Relaxed structures: Sr3Sc4O9

In Sr3Sc4O9, one Sr atom in 6 (site 3 of 3) was replaced by K or Y. All runs used one cell of 32 atoms, in which the atoms and the lattice relaxed.

Sr3Sc4O9 (R3), relaxed in r2SCAN+D3(BJ)-ATM:
{"group": "R3", "cell": {"a": 5.657, "c": 23.537}, "sites": [["O", "9b", 0.0123, 0.5731, 0.0296], ["O", "9b", 0.1066, 0.3346, 0.9185], ["O", "9b", 0.1147, 0.7732, 0.4766], ["Sc", "3a", 0, 0, 0.3032], ["Sc", "3a", 0, 0, 0.4279], ["Sc", "3a", 0, 0, 0.742], ["Sc", "3a", 0, 0, 0.8673], ["Sr", "3a", 0, 0, 0.0005], ["Sr", "3a", 0, 0, 0.1688], ["Sr", "3a", 0, 0, 0.5781]]}

Sr3Sc4O9 (R3), relaxed in HISS:
{"group": "R3", "cell": {"a": 5.648, "c": 23.555}, "sites": [["O", "9b", 0.0142, 0.5758, 0.0302], ["O", "9b", 0.1062, 0.335, 0.9185], ["O", "9b", 0.1159, 0.7736, 0.4766], ["Sc", "3a", 0, 0, 0.3034], ["Sc", "3a", 0, 0, 0.4277], ["Sc", "3a", 0, 0, 0.7421], ["Sc", "3a", 0, 0, 0.8673], ["Sr", "3a", 0, 0, 0.1693], ["Sr", "3a", 0, 0, 0.5761], ["Sr", "3a", 0, 0, 0.9999]]}

K substituting for Sr (site 3 of 3) in Sr3Sc4O9 (R3), 1 in 6, spin-polarized, relaxed in r2SCAN:
32
Lattice="-5.6743 0 0 2.8372 -4.9141 0 2.8372 -1.638 15.8387" pbc="T T T"
Sc 0 -3.276 0.667
O -1.365 -4.184 1.936
O 1.469 -4.005 1.936
K -2.837 -1.638 1.944
O -0.104 -1.64 1.936
Sc 2.837 -4.914 3.206
Sr 0 -3.276 3.88
O -2.506 -3.349 4.602
O -4.484 -1.07 4.602
O -1.521 -0.496 4.602
Sc -2.837 -1.638 5.672
Sc 2.837 -4.914 6.164
O 1.191 -5.452 7.265
O -2.48 -3.219 7.265
O 1.289 -1.156 7.265
Sr 0 -3.276 7.916
Sc -2.837 -1.638 8.64
O -0.34 -4.916 9.859
Sr 2.837 -4.914 9.925
O 1.591 -2.751 9.859
O -1.25 -2.161 9.859
Sc 0 -3.276 11.072
Sr -2.837 -1.638 11.808
O 1.208 -4.363 12.432
O -1.546 -3.779 12.432
O 0.338 -1.686 12.432
Sc 2.837 -4.914 13.556
Sc 0 -3.276 14.039
O 1.306 -4.436 15.101
O -1.658 -3.827 15.101
O 0.351 -1.565 15.101
Sr 2.837 -1.638 15.835

K substituting for Sr (site 3 of 3) in Sr3Sc4O9 (R3), 1 in 6, spin-polarized, relaxed in PBEsol:
32
Lattice="-5.6411 0 0 2.8205 -4.8853 0 2.8205 -1.6284 15.7655" pbc="T T T"
Sr 0 0 0.004
Sc 0 -3.257 0.668
O -1.357 -4.161 1.926
O 1.461 -3.98 1.926
K -2.821 -1.628 1.942
O -0.104 -1.63 1.926
Sc 2.821 -4.885 3.189
Sr 0 -3.257 3.855
O 1.298 -5.357 4.584
O -2.467 -3.331 4.584
O 1.17 -1.083 4.584
Sc -2.821 -1.628 5.647
Sc 2.821 -4.885 6.133
O 1.177 -5.412 7.23
O -2.455 -3.199 7.23
O 1.278 -1.16 7.23
Sr 0 -3.257 7.882
Sc -2.821 -1.628 8.596
O -0.348 -4.889 9.814
O 1.587 -2.742 9.814
O -1.239 -2.14 9.814
Sr 2.821 -4.885 9.912
Sc 0 -3.257 11.021
Sr -2.821 -1.628 11.752
O 1.2 -4.344 12.368
O -1.541 -3.753 12.368
O 0.341 -1.674 12.368
Sc 2.821 -4.885 13.499
Sc 0 -3.257 13.971
O 1.289 -4.43 15.023
O -1.66 -3.787 15.023
O 0.371 -1.554 15.023

Y substituting for Sr (site 3 of 3) in Sr3Sc4O9 (R3), 1 in 6, spin-polarized, relaxed in r2SCAN:
32
Lattice="-5.6406 0 0 2.8203 -4.8849 0 2.8203 -1.6283 15.7934" pbc="T T T"
Sc 0 -3.257 0.678
O -1.066 -4.64 1.918
O 1.731 -3.488 1.918
O -0.665 -1.642 1.918
Y -2.82 -1.628 2.582
Sc 2.82 -4.885 3.104
Sr 0 -3.257 3.957
O -2.558 -3.243 4.356
O -4.35 -1.048 4.356
O -1.553 -0.593 4.356
Sc -2.82 -1.628 5.761
Sc 2.82 -4.885 6.096
O 1.286 -5.582 7.204
O -2.657 -3.207 7.204
O 1.371 -0.98 7.204
Sr 0 -3.257 7.833
Sc -2.82 -1.628 8.643
O -0.326 -4.892 9.836
O 1.579 -2.721 9.836
O -1.253 -2.157 9.836
Sr 2.82 -4.885 9.917
Sc 0 -3.257 11.038
Sr -2.82 -1.628 11.806
O 1.219 -4.302 12.413
O -1.515 -3.789 12.413
O 0.296 -1.678 12.413
Sc 2.82 -4.885 13.532
Sc 0 -3.257 14.018
O 3.262 -6.424 15.077
O 1.266 -4.498 15.077
O 3.933 -3.733 15.077
Sr -2.82 -1.628 15.768

Y substituting for Sr (site 3 of 3) in Sr3Sc4O9 (R3), 1 in 6, spin-polarized, relaxed in PBEsol:
32
Lattice="-5.6069 0 0 2.8034 -4.8557 0 2.8034 -1.6186 15.7113" pbc="T T T"
Sc 0 -3.237 0.675
O -1.057 -4.614 1.911
O 1.721 -3.464 1.911
O -0.664 -1.633 1.911
Y -2.803 -1.619 2.576
Sc 2.803 -4.856 3.086
Sr 0 -3.237 3.926
O -2.532 -3.223 4.338
O -4.329 -1.051 4.338
O -1.55 -0.581 4.338
Sc -2.803 -1.619 5.732
Sc 2.803 -4.856 6.054
O 1.261 -5.515 7.168
O -2.604 -3.19 7.168
O 1.342 -1.006 7.168
Sr 0 -3.237 7.8
Sc -2.803 -1.619 8.594
O -0.34 -4.86 9.782
Sr 2.803 -4.856 9.849
O 1.576 -2.72 9.782
O -1.236 -2.131 9.782
Sc 0 -3.237 10.984
Sr -2.803 -1.619 11.738
O 1.195 -4.302 12.35
O -1.52 -3.74 12.35
O 0.324 -1.67 12.35
Sc 2.803 -4.856 13.461
Sc 0 -3.237 13.946
O 3.243 -6.386 15.001
O 1.258 -4.471 15.001
O 3.909 -3.71 15.001
Sr -2.803 -1.619 15.684

Y substituting for Sr (site 3 of 3) in Sr3Sc4O9 (R3), 1 in 6, spin-polarized, relaxed in r2SCAN+D3(BJ)-ATM:
32
Lattice="-5.6256 0 0 2.8128 -4.8719 0 2.8128 -1.624 15.7554" pbc="T T T"
Sc 0 -3.248 0.678
O -1.064 -4.627 1.913
O 1.726 -3.48 1.913
O -0.662 -1.637 1.913
Y -2.813 -1.624 2.572
Sc 2.813 -4.872 3.095
Sr 0 -3.248 3.949
O -2.551 -3.235 4.347
O -4.339 -1.045 4.347
O -1.549 -0.592 4.347
Sc -2.813 -1.624 5.747
Sc 2.813 -4.872 6.077
O 1.282 -5.563 7.189
O -2.646 -3.201 7.189
O 1.364 -0.98 7.189
Sr 0 -3.248 7.812
Sc -2.813 -1.624 8.622
O -0.326 -4.878 9.812
O 1.575 -2.715 9.812
O -1.249 -2.151 9.812
Sr 2.813 -4.872 9.884
Sc 0 -3.248 11.011
Sr -2.813 -1.624 11.777
O 1.214 -4.294 12.383
O -1.513 -3.776 12.383
O 0.299 -1.673 12.383
Sc 2.813 -4.872 13.5
Sc 0 -3.248 13.983
O 3.252 -6.409 15.043
O 1.262 -4.484 15.043
O 3.924 -3.723 15.043
Sr -2.813 -1.624 15.728

Y substituting for Sr (site 3 of 3) in Sr3Sc4O9 (R3), 1 in 6, spin-polarized, relaxed in HISS:
32
Lattice="-5.6196 0 0 2.8098 -4.8667 0 2.8098 -1.6222 15.7477" pbc="T T T"
Sc 0 -3.244 0.674
O -1.063 -4.622 1.914
O 1.725 -3.476 1.914
O -0.662 -1.635 1.914
Y -2.81 -1.622 2.584
Sc 2.81 -4.867 3.092
Sr 0 -3.244 3.945
O -2.551 -3.232 4.341
O -4.333 -1.041 4.341
O -1.545 -0.594 4.341
Sc -2.81 -1.622 5.745
Sc 2.81 -4.867 6.085
O 1.28 -5.569 7.179
O -2.653 -3.191 7.179
O 1.373 -0.974 7.179
Sr 0 -3.244 7.814
Sc -2.81 -1.622 8.617
O -0.327 -4.874 9.809
O 1.575 -2.713 9.809
O -1.248 -2.147 9.809
Sr 2.81 -4.867 9.886
Sc 0 -3.244 11.006
Sr -2.81 -1.622 11.765
O 1.207 -4.287 12.384
O -1.506 -3.768 12.384
O 0.3 -1.678 12.384
Sc 2.81 -4.867 13.494
Sc 0 -3.244 13.974
O 3.256 -6.394 15.029
O 1.264 -4.489 15.029
O 3.91 -3.716 15.029
Sr -2.81 -1.622 15.721
